HgZnSnSe4 (I-4)

This crystal was modelled from HgZnSnS4 (I-4; itself made from HgAl2S4 by substitution) by replacing S by Se.

We optimised the atoms and lattice with plane-wave PBEsol in GPAW, keeping the symmetry. We then ran the hybrid HSE06 (VASP) and GLLB-SC (GPAW) on the result. For comparison we relaxed it with the machine-learned potential PET-OMAD-S.

Computing times, on virtual CPUs of a shared server
Method | k-points | One run
PBEsol (GPAW) | 6×6×6 | 2.6 min on 4 CPUs
GLLB-SC (GPAW) | 6×6×6 | 2.4 min on 2 CPUs
HSE06 (VASP) | 3×3×3 | not given
PET-OMAD-S | n/a | under 1 s on 1 CPU
One run is the wall time to compute the 7-atom cell from scratch, at fixed geometry with those k-points, plus any analysis of its bands, orbitals and charges, which differs between methods.

Spin-orbit coupling is left out of the properties listed below, though the crystal holds Hg.

{"space_group": "I-4 (No. 82)", "abc_angstrom": [5.799, 5.799, 11.149], "angles": [90, 90, 90], "sites": [["Se", "8g", 0.2457, 0.2861, 0.1357], ["Zn", "2b", 0, 0, 0.5], ["Sn", "2d", 0.5, 0, 0.25], ["Hg", "2a", 0, 0, 0]]}

Zn has 4 Se at 2.45 Å; Sn has 4 Se at 2.56 Å; Hg has 4 Se at 2.66 Å.

Band gap (eV): PBEsol gives 0.65, HSE06 gives 1.58, GLLB-SC gives 1.50
Formation energy (eV/atom): PBEsol gives −0.383, PET-OMAD-S gives −0.376
Volume per atom (Å³): PBEsol gives 26.78, PET-OMAD-S gives 26.74
Bulk modulus (GPa): PET-OMAD-S gives 29
Harmonic-mean electron mass (m_e): PBEsol gives 0.089, GLLB-SC gives 0.132
Harmonic-mean hole mass (m_e): PBEsol gives 0.19, GLLB-SC gives 0.26

In PBEsol the gap is direct; the valence edge is mainly Se p; the conduction edge is mainly Se p and Se s.

At 0 K, PET-OMAD-S finds no imaginary vibration in a supercell of 56 atoms.